Relaxed structures: Pb2ScNbO6

One point defect at a time was put into Pb2ScNbO6: O vacancy (next to 1 Nb); Pb vacancy; Cu interstitial. The perfect cell has 30 atoms. Its lattice was held, and the atoms relaxed.

A neutral O vacancy (next to 1 Nb) in Pb2ScNbO6 (Amm2), 30-atom cell, relaxed in PBEsol:
29
Lattice="0 0 -5.8937 -8.0302 0 0 0 8.6881 2.9468" pbc="T T T"
O -4.026 4.26 -4.265
O -3.912 1.352 -4.235
O -8.007 1.493 -4.18
O -7.943 4.234 -4.19
Pb -1.784 2.919 -3.245
Nb -4.029 5.73 -3.083
Pb -6.373 2.927 -3.011
Sc -0.048 5.787 -2.858
Pb -6.341 8.656 -2.867
Nb -4.044 0.221 -2.799
O -2.115 5.715 -2.687
O -5.857 5.953 -2.554
O -7.758 4.301 -1.397
O -4.035 4.265 -1.332
O -7.901 1.36 -1.233
O -4.002 1.371 -1.22
O -0.057 7.159 -1.246
Pb -2.296 6.218 -0.277
Pb -6.361 5.842 -0.163
Pb -1.799 0.087 -0.127
Sc -8.015 2.941 0.039
Nb -4.038 2.943 -0.032
O -5.873 8.479 0.032
Sc -8.018 8.662 0.141
O -5.887 2.788 0.316
O -2.075 2.791 0.289
O -2.054 8.661 0.395
O -3.989 7.236 1.732
O -7.904 7.342 1.769

A neutral Cu interstitial in Pb2ScNbO6 (Amm2), 30-atom cell, relaxed in PBEsol:
31
Lattice="0 0 -5.8937 -8.0302 0 0 0 8.6881 2.9468" pbc="T T T"
O -3.812 4.362 -4.289
O -4.133 1.443 -4.243
O -0.338 4.268 -4.158
O -7.942 1.564 -4.138
Pb -2.005 2.781 -3.153
Pb -6.11 2.725 -3.125
Pb -6.425 8.589 -2.955
O -5.997 5.536 -2.931
Nb -4.139 5.825 -2.869
Sc -0.021 0.013 -2.822
Sc -0.048 5.717 -2.733
O -2.134 5.972 -2.69
O -6.003 0.2 -2.584
O -7.773 7.311 -1.386
O -4.446 7.259 -1.382
Cu -1.889 7.362 -1.356
O -3.979 1.511 -1.332
O -4.007 4.352 -1.332
O -0.152 1.318 -1.182
O -0.07 4.513 -1.073
Pb -2.166 0.367 -0.366
Nb -4.09 2.987 -0.01
Nb -4.182 8.6 -0.011
Sc -0.025 2.88 0.11
Pb -6.382 5.834 0.108
O -2.136 8.657 0.086
O -2.131 2.743 0.305
O -5.975 3.037 0.351
Pb -1.91 5.491 0.513
O -4.095 7.215 1.544
O -7.906 7.132 1.551
